Relaxed structures: TaVO5

Films of TaVO5 with (010) faces were cut to different thicknesses. Each has the bulk's composition, and bare surfaces. Indices refer to the conventional cell of the ordered crystal (P21/m). The in-plane lattice was held at the bulk's, and all atoms relaxed.

The (010) surface of TaVO5 (P21/m), 7.4 Å film, relaxed in r2SCAN (VASP):
28
Lattice="12.3973 0.0152 0 0.0012 3.9168 0 0 0 18.5763" pbc="T T F"
O 1.274 1.908 6.149
O 3.196 3.813 6.427
O 11.704 3.843 6.405
O 6.623 3.809 6.488
Ta 1.277 0.057 6.58
O 4.866 1.88 6.627
V 4.876 0.286 6.887
O 9.082 3.851 7.928
V 7.34 3.532 8.084
Ta 10.966 3.797 8.131
O 7.3 1.928 8.211
O 11.038 1.905 8.324
O 0.967 0.035 8.405
O 5.21 0.023 8.57
O 7.189 3.909 10.007
O 11.432 3.897 10.171
O 1.36 2.027 10.252
Ta 1.433 0.135 10.445
O 5.098 2.004 10.365
V 5.059 0.4 10.492
O 3.316 0.081 10.648
V 7.522 3.646 11.689
O 7.532 2.052 11.949
Ta 11.121 3.875 11.996
O 5.776 0.123 12.088
O 9.202 0.119 12.149
O 0.695 0.089 12.172
O 11.124 2.024 12.427
